Relaxed structures: TiSnS4

In TiSnS4, one Sn atom in 4 was replaced by Al or Sb. All runs used one cell of 24 atoms, in which the atoms and the lattice relaxed.

TiSnS4 (P2221), relaxed in r2SCAN (VASP):
{"group": "P222_1", "cell": {"a": 5.668, "b": 10.107, "c": 5.646}, "sites": [["S", "2a", 0.2543, 0, 0.5], ["S", "2b", 0.2672, 0.5, 0.5], ["S", "4e", 0.2634, 0.2594, 0.0085], ["Sn", "2c", 0, 0.1301, 0.25], ["Ti", "2d", 0.5, 0.3814, 0.25]]}

TiSnS4 (P2221), relaxed in rMS-RPBEl (VASP) (doubtful: it relaxed to a cell whose proportions differ from the given one's by over 8%):
{"group": "P222_1", "cell": {"a": 6.15, "b": 9.914, "c": 6.14}, "sites": [["S", "2a", 0.2242, 0, 0.5], ["S", "2b", 0.3036, 0.5, 0.5], ["S", "4e", 0.2613, 0.2579, 0.0409], ["Sn", "2c", 0, 0.1286, 0.25], ["Ti", "2d", 0.5, 0.3795, 0.25]]}

TiSnS4 (P2221), relaxed in WC (SIESTA):
{"group": "P222_1", "cell": {"a": 5.463, "b": 10.089, "c": 5.458}, "sites": [["S", "2a", 0.2769, 0, 0.5], ["S", "2b", 0.2438, 0.5, 0.5], ["S", "4e", 0.2701, 0.2634, 0.9871], ["Sn", "2c", 0, 0.1333, 0.25], ["Ti", "2d", 0.5, 0.3855, 0.25]]}

Al substituting for Sn in TiSnS4 (P2221), 1 in 4, spin-polarized, relaxed in r2SCAN (VASP):
24
Lattice="-5.5946 0 -5.5359 5.6954 0 -5.6367 0 -10.0946 0" pbc="T T T"
Al 0.088 -8.532 -9.776
S 1.258 -0.094 -8.742
S -1.329 -7.439 -8.475
S 1.601 -5.001 -8.387
S -1.461 -2.719 -8.34
Ti -2.759 -3.972 -6.958
Ti 2.886 -3.752 -7.008
Sn -0.026 -1.293 -7.047
S 1.544 -2.476 -5.668
S -1.429 -10.05 -5.636
S 1.569 -7.594 -5.602
S 4.17 -5.001 -5.629
S -4.058 -2.719 -5.575
S -1.417 -5.101 -5.512
S -4.19 -7.439 -5.44
S 4.513 -0.094 -5.274
Sn 0.038 -8.798 -4.19
Ti 2.871 -6.273 -4.248
Ti -2.796 -6.273 -4.131
S 1.493 -5.101 -2.867
S -1.493 -7.594 -2.777
S 1.505 -10.05 -2.743
S -1.469 -2.476 -2.711
Sn 0.102 -1.293 -1.332

Al substituting for Sn in TiSnS4 (P2221), 1 in 4, spin-polarized, relaxed in PBEsol (VASP):
24
Lattice="-5.4433 0 -5.4134 5.4721 0 -5.442 0 -9.9645 0" pbc="T T T"
Al 0.025 -8.549 -9.499
S 1.435 -9.912 -8.363
S -1.44 -2.626 -8.213
S -1.352 -7.4 -8.147
S 1.368 -4.989 -8.15
Sn 0.047 -1.257 -6.89
Ti -2.711 -3.842 -6.778
Ti 2.747 -3.815 -6.792
S -1.454 -9.952 -5.491
S 1.518 -7.443 -5.493
S -4.069 -7.4 -5.408
S -1.341 -4.997 -5.403
S 4.125 -4.989 -5.434
S 1.465 -2.55 -5.427
S -3.982 -2.626 -5.342
S 4.059 -9.912 -5.221
Sn 0.011 -8.68 -4.071
Ti -2.758 -6.184 -4.078
Ti 2.779 -6.184 -4.064
S 1.476 -9.952 -2.651
S 1.363 -4.997 -2.739
S -1.443 -2.55 -2.715
S -1.496 -7.443 -2.649
Sn -0.026 -1.257 -1.251

Al substituting for Sn in TiSnS4 (P2221), 1 in 4, spin-polarized, relaxed in rMS-RPBEl (VASP) (doubtful: it relaxed to a cell whose proportions differ from the given one's by over 8%):
24
Lattice="-6.0748 0 -5.9955 6.1833 0 -6.1038 0 -9.9795 0" pbc="T T T"
Al 0.095 -8.457 -10.587
S 1.183 -0.161 -9.467
S -1.423 -7.365 -9.375
S 1.972 -4.933 -9.106
S -1.572 -2.668 -8.848
Ti 3.132 -3.697 -7.589
Sn -0.01 -1.285 -7.627
Ti -2.997 -3.888 -7.535
S 1.67 -2.438 -6.331
S -4.422 -2.668 -6.222
S -1.342 -9.922 -6.118
S 4.293 -4.933 -6.072
S -1.749 -5.038 -6.005
S 1.686 -7.49 -5.846
S -4.571 -7.365 -5.695
S 5.082 -0.161 -5.711
Ti 3.116 -6.208 -4.562
Sn 0.041 -8.695 -4.537
Ti -3.034 -6.208 -4.513
S -1.604 -7.49 -3.229
S 1.831 -5.038 -3.069
S 1.423 -9.922 -2.956
S -1.589 -2.438 -2.743
Sn 0.092 -1.285 -1.447

Al substituting for Sn in TiSnS4 (P2221), 1 in 4, spin-polarized, relaxed in WC (SIESTA):
24
Lattice="-5.3928 0 -5.3967 5.4144 0 -5.4185 0 -9.983 0" pbc="T T T"
Al 0.019 -8.566 -9.463
S 1.478 -9.904 -8.322
S -1.445 -2.639 -8.225
S -1.364 -7.42 -8.076
S 1.294 -5.005 -8.121
Sn 0.061 -1.266 -6.868
Ti -2.688 -3.854 -6.754
Ti 2.715 -3.859 -6.765
S -1.49 -9.977 -5.467
S 1.514 -7.418 -5.512
S -4.013 -7.42 -5.432
S -1.296 -5.005 -5.387
S 4.136 -5.005 -5.409
S 1.469 -2.587 -5.366
S -3.932 -2.639 -5.283
S 3.952 -9.904 -5.208
Sn 0.008 -8.676 -4.056
Ti -2.742 -6.182 -4.07
Ti 2.759 -6.182 -4.041
S 1.312 -5.005 -2.725
S -1.453 -2.587 -2.746
S 1.506 -9.977 -2.645
S -1.498 -7.418 -2.599
Sn -0.045 -1.266 -1.243

Sb substituting for Sn in TiSnS4 (P2221), 1 in 4, relaxed in r2SCAN (VASP):
24
Lattice="-5.5918 0 -5.7195 5.538 0 -5.6661 0 -10.1477 0" pbc="T T T"
Sb -0.047 -9.017 -9.962
S -1.485 -7.565 -8.638
S 1.379 -5.102 -8.518
S -1.436 -2.548 -8.463
S 1.53 -10.031 -8.259
Ti 2.749 -3.961 -7.103
Ti -2.816 -3.798 -7.129
Sn 0.051 -1.326 -7.011
S 3.967 -10.031 -5.946
S -4.196 -2.548 -5.796
S 4.118 -5.102 -5.687
S -1.55 -5.044 -5.723
S 1.474 -2.731 -5.678
S -4.147 -7.565 -5.62
S 1.438 -7.46 -5.626
S -1.448 -0.021 -5.647
Sn -0.02 -8.81 -4.27
Ti -2.835 -6.265 -4.284
Ti 2.795 -6.265 -4.255
S -1.478 -7.46 -2.913
S -1.514 -2.731 -2.861
S 1.408 -0.021 -2.892
S 1.51 -5.044 -2.816
Sn -0.091 -1.326 -1.528

Sb substituting for Sn in TiSnS4 (P2221), 1 in 4, relaxed in PBEsol (VASP):
24
Lattice="-5.3743 0 -5.5613 5.3455 0 -5.5319 0 -10.0775 0" pbc="T T T"
Sb -0.025 -9.029 -9.707
S -1.423 -7.559 -8.36
S 1.223 -5.089 -8.303
S -1.347 -2.508 -8.302
S 1.635 -9.899 -7.944
Ti 2.662 -4.005 -6.926
Ti -2.698 -3.746 -6.941
Sn 0.12 -1.324 -6.792
S 3.689 -9.899 -5.908
S 1.398 -7.343 -5.558
S -1.419 -4.998 -5.576
S -4.049 -2.508 -5.579
S -3.973 -7.559 -5.521
S 4.101 -5.089 -5.548
S -1.449 -0.029 -5.493
S 1.487 -2.768 -5.442
Sn -0.011 -8.712 -4.16
Ti -2.751 -6.2 -4.178
Ti 2.729 -6.2 -4.142
S -1.509 -2.768 -2.878
S -1.42 -7.343 -2.762
S 1.427 -0.029 -2.827
S 1.397 -4.998 -2.744
Sn -0.142 -1.324 -1.528

Sb substituting for Sn in TiSnS4 (P2221), 1 in 4, relaxed in rMS-RPBEl (VASP) (doubtful: it relaxed to a cell whose proportions differ from the given one's by over 8%):
24
Lattice="-6.1749 0 -6.1531 6.2064 0 -6.1846 0 -9.9528 0" pbc="T T T"
Sb 0.028 -8.648 -10.796
S -1.636 -7.366 -9.484
S 1.921 -4.981 -9.264
S 1.398 -0.021 -9.233
S -1.598 -2.562 -8.988
Ti -3.076 -3.777 -7.703
Ti 3.115 -3.787 -7.719
Sn 0.009 -1.298 -7.69
S -4.553 -2.562 -6.419
S 1.651 -2.565 -6.435
S -1.867 -4.959 -6.167
S 4.309 -4.981 -6.174
S -1.359 -0.002 -6.17
S 4.832 -0.021 -6.205
S -4.515 -7.366 -5.922
S 1.629 -7.399 -5.903
Sn 0.012 -8.673 -4.627
Ti -3.066 -6.167 -4.626
Ti 3.09 -6.167 -4.627
S -1.606 -7.399 -3.351
S 1.89 -4.959 -3.087
S 1.383 -0.002 -3.084
S -1.628 -2.565 -2.818
Sn 0.015 -1.298 -1.563

Sb substituting for Sn in TiSnS4 (P2221), 1 in 4, relaxed in WC (SIESTA):
24
Lattice="-5.3411 0 -5.5631 5.277 0 -5.4989 0 -10.1007 0" pbc="T T T"
Sb -0.056 -9.049 -9.679
S -1.459 -7.562 -8.288
S 1.131 -5.099 -8.285
S -1.365 -2.522 -8.323
S 1.661 -9.898 -7.883
Ti 2.614 -4.062 -6.898
Ti -2.695 -3.761 -6.93
Sn 0.114 -1.348 -6.764
S 3.568 -9.898 -5.912
S -3.93 -7.562 -5.571
S 1.403 -7.331 -5.567
S -1.381 -5.007 -5.581
S 4.098 -5.099 -5.51
S -4.024 -2.522 -5.537
S -1.497 -0.04 -5.471
S 1.49 -2.808 -5.382
Ti -2.751 -6.195 -4.193
Sn -0.024 -8.719 -4.148
Ti 2.703 -6.195 -4.103
S -1.538 -2.808 -2.914
S 1.449 -0.04 -2.825
S -1.451 -7.331 -2.73
S 1.333 -5.007 -2.715
Sn -0.162 -1.348 -1.532
